Relaxed structures: TiTaCN

In TiTaCN, one C atom in 7 was replaced by P or Se. All runs used one cell of 28 atoms, in which the atoms and the lattice relaxed.

P substituting for C in TiTaCN (R3m), 1 in 7, relaxed in r2SCAN (VASP):
{"group": "R3", "cell": {"a": 8.281, "c": 15.313}, "sites": [["C", "9b", 0.0457, 0.8098, 0.0955], ["C", "9b", 0.1434, 0.429, 0.4262], ["N", "3a", 0, 0, 0.9295], ["N", "9b", 0.0532, 0.8145, 0.5947], ["N", "9b", 0.1458, 0.4253, 0.9295], ["P", "3a", 0, 0, 0.4196], ["Ta", "3a", 0, 0, 0.1749], ["Ta", "9b", 0.0472, 0.8122, 0.8415], ["Ta", "9b", 0.1259, 0.4138, 0.1803], ["Ti", "3a", 0, 0, 0.6855], ["Ti", "9b", 0.0473, 0.7814, 0.3448], ["Ti", "9b", 0.1432, 0.4317, 0.6844]]}

P substituting for C in TiTaCN (R3m), 1 in 7, relaxed in PBEsol (Quantum ESPRESSO):
{"group": "R3", "cell": {"a": 8.219, "c": 15.166}, "sites": [["C", "9b", 0.0476, 0.2377, 0.9548], ["C", "9b", 0.1431, 0.7122, 0.286], ["N", "3a", 0, 0, 0.7844], ["N", "9b", 0.054, 0.2403, 0.4504], ["N", "9b", 0.1491, 0.7209, 0.786], ["P", "3a", 0, 0, 0.2957], ["Ta", "3a", 0, 0, 0.5383], ["Ta", "9b", 0.0472, 0.252, 0.1997], ["Ta", "9b", 0.1451, 0.7138, 0.5388], ["Ti", "3a", 0, 0, 0.0301], ["Ti", "9b", 0.045, 0.2355, 0.6975], ["Ti", "9b", 0.1156, 0.7152, 0.0373]]}

Se substituting for C in TiTaCN (R3m), 1 in 7, relaxed in r2SCAN (VASP):
{"group": "R3", "cell": {"a": 8.327, "c": 15.374}, "sites": [["C", "9b", 0.0484, 0.2396, 0.9559], ["C", "9b", 0.1431, 0.7145, 0.2846], ["N", "3a", 0, 0, 0.7856], ["N", "9b", 0.0615, 0.2417, 0.4497], ["N", "9b", 0.1527, 0.7243, 0.7866], ["Se", "3a", 0, 0, 0.2918], ["Ta", "3a", 0, 0, 0.5399], ["Ta", "9b", 0.0425, 0.2663, 0.1966], ["Ta", "9b", 0.1427, 0.7092, 0.5397], ["Ti", "3a", 0, 0, 0.0284], ["Ti", "9b", 0.0426, 0.2334, 0.6963], ["Ti", "9b", 0.1022, 0.7044, 0.0421]]}

Se substituting for C in TiTaCN (R3m), 1 in 7, relaxed in PBEsol (Quantum ESPRESSO):
{"group": "R3", "cell": {"a": 8.252, "c": 15.237}, "sites": [["C", "9b", 0.0467, 0.8094, 0.3809], ["C", "9b", 0.1419, 0.427, 0.7118], ["N", "3a", 0, 0, 0.2144], ["N", "9b", 0.0588, 0.821, 0.8803], ["N", "9b", 0.1537, 0.4263, 0.2178], ["Se", "3a", 0, 0, 0.7065], ["Ta", "3a", 0, 0, 0.4621], ["Ta", "9b", 0.0433, 0.8087, 0.1275], ["Ta", "9b", 0.1183, 0.4032, 0.4714], ["Ti", "3a", 0, 0, 0.9691], ["Ti", "9b", 0.0439, 0.7741, 0.6236], ["Ti", "9b", 0.1416, 0.4317, 0.9694]]}
